Monoclinic Ge2SiC3 from first principles

The starting structure is that of C (Fd-3m), with 1/3 of the C replaced by Ge and 1/6 of the C replaced by Si in one ordered arrangement.

We optimised the atoms and lattice with plane-wave PBEsol in VASP, keeping the symmetry. For comparison we relaxed it with the machine-learned potential PET-OMat-S.

Computing times, on virtual CPUs of a shared server
Method | k-points | One run
PBEsol (VASP) | 13×9×13 | not given
r2SCAN (GPAW) | 13×9×13 | 6.8 min on 8 CPUs
PET-OMat-S | n/a | under 1 s on 1 CPU
One run is the wall time to compute the 6-atom cell from scratch, at fixed geometry with those k-points, plus any analysis of its bands, orbitals and charges, which differs between methods.

A machine-learned potential finds that this structure, once disturbed, distorts and gains at least 36 meV per atom. The density of states is a broadened average over interpolated bands, and can be 20% or more from the value at the Fermi level itself. The formation energy's elemental references include diamond-cubic C.

data_Ge2SiC3
_symmetry_space_group_name_H-M 'Cm'
_symmetry_Int_Tables_number 8
_cell_length_a 12.445
_cell_length_b 2.78
_cell_length_c 4.741
_cell_angle_alpha 90
_cell_angle_beta 103.36
_cell_angle_gamma 90
loop_
_atom_site_label
_atom_site_fract_x
_atom_site_fract_y
_atom_site_fract_z
C1 0.2564 0 0.2669
C2 0.7075 0 0.6685
C3 0.2268 0 0.5262
Si1 0.7865 0 0.0629
Ge1 0.9861 0 0.0942
Ge2 0.5367 0 0.6313

Property | Method and value
Formation energy (eV/atom) | PBEsol gives 0.470, PET-OMat-S gives 0.435
Volume per atom (Å³) | PBEsol gives 13.30, PET-OMat-S gives 13.82
Density of states at E_F (states/eV per atom) | PBEsol gives 0.22

It has no band gap in PBEsol.

At 0 K, PET-OMat-S finds it unstable against strain. In PBEsol it is unstable against its elements.